Relaxed structures: Ga3Al2As2Sb3

Films of Ga3Al2As2Sb3 with (010) faces were cut to different thicknesses. Each has the bulk's composition, and bare surfaces. Indices refer to the conventional cell of the ordered crystal (Cm). The in-plane lattice was held at the bulk's, and all atoms relaxed.

The (010) surface of Ga3Al2As2Sb3 (Cm), 4.2 Å film, relaxed in PBEsol (VASP):
20
Lattice="21.0022 0.0001 0 -0.0031 5.941 0 0 0 15.1059" pbc="T T F"
Sb 8.387 1.745 5.984
Sb 4.099 1.716 6.103
Sb 12.708 1.717 6.1
As 16.883 1.709 6.483
As 20.924 1.727 6.479
Ga 6.263 2.812 7.123
Al 10.523 2.803 7.154
Ga 1.982 2.699 7.349
Ga 14.83 2.703 7.333
Al 18.902 2.649 7.501
Al 8.399 5.62 7.605
Ga 4.327 5.673 7.773
Ga 12.482 5.67 7.757
Al 0.021 5.773 7.952
Ga 16.762 5.782 7.983
As 6.38 4.679 8.623
As 10.422 4.698 8.627
Sb 2.205 4.688 9.006
Sb 14.598 4.686 9.003
Sb 18.887 4.715 9.122

The (010) surface of Ga3Al2As2Sb3 (Cm), 6.3 Å film, relaxed in PBEsol (VASP):
30
Lattice="21.0022 0.0001 0 -0.0031 5.941 0 0 0 17.2118" pbc="T T F"
Sb 4.158 1.428 6.182
Sb 8.385 1.437 6.222
Sb 12.656 1.415 6.179
As 16.869 1.464 6.324
As 20.933 1.489 6.34
Ga 1.962 2.7 6.913
Ga 14.853 2.698 6.898
Al 18.89 2.68 6.94
Ga 6.259 2.8 6.972
Al 10.535 2.784 6.992
Ga 4.342 0.233 8.606
Al 8.406 0.155 8.606
Ga 12.467 0.243 8.606
Ga 16.802 0.454 8.606
Al 20.991 0.479 8.606
As 6.335 4.649 8.606
Sb 2.084 4.726 8.606
As 10.47 4.65 8.606
Sb 14.711 4.714 8.606
Sb 18.894 4.748 8.606
Ga 6.259 2.8 10.24
Al 10.535 2.784 10.22
Ga 1.962 2.7 10.299
Ga 14.853 2.698 10.314
Al 18.89 2.68 10.272
As 16.869 1.464 10.888
As 20.933 1.489 10.872
Sb 4.158 1.428 11.03
Sb 8.385 1.437 10.99
Sb 12.656 1.415 11.033

The (010) surface of Ga3Al2As2Sb3 (Cm), 8.4 Å film, relaxed in PBEsol (VASP):
40
Lattice="21.0022 0.0001 0 -0.0031 5.941 0 0 0 19.3176" pbc="T T F"
Sb 12.668 1.442 6.131
Sb 4.141 1.453 6.126
Sb 8.391 1.507 6.1
As 16.884 1.41 6.397
As 20.915 1.441 6.384
Ga 1.941 2.621 7.014
Ga 14.868 2.614 7.011
Ga 6.254 2.745 7.028
Al 18.892 2.599 7.102
Al 10.542 2.723 7.081
Ga 4.322 0.1 8.426
Al 8.396 0.073 8.36
Ga 12.499 0.108 8.437
Ga 16.794 0.294 8.6
Al 20.998 0.333 8.577
As 6.341 4.612 8.607
As 10.458 4.628 8.618
Sb 2.09 4.621 8.686
Sb 14.707 4.604 8.698
Sb 18.898 4.63 8.769
Sb 8.398 1.659 10.548
Sb 4.208 1.634 10.619
Sb 12.593 1.65 10.631
As 16.844 1.642 10.711
As 20.961 1.657 10.699
Ga 6.291 3.264 10.718
Al 10.495 3.304 10.74
Ga 1.996 3.079 10.881
Ga 14.822 3.071 10.891
Al 18.896 3.044 10.957
Al 8.39 5.569 12.215
Al 0.039 5.693 12.236
Ga 4.366 5.585 12.307
Ga 12.44 5.592 12.304
Ga 16.754 5.716 12.29
As 6.382 4.38 12.921
As 10.413 4.411 12.934
Sb 2.165 4.413 13.187
Sb 14.641 4.424 13.192
Sb 18.891 4.477 13.218
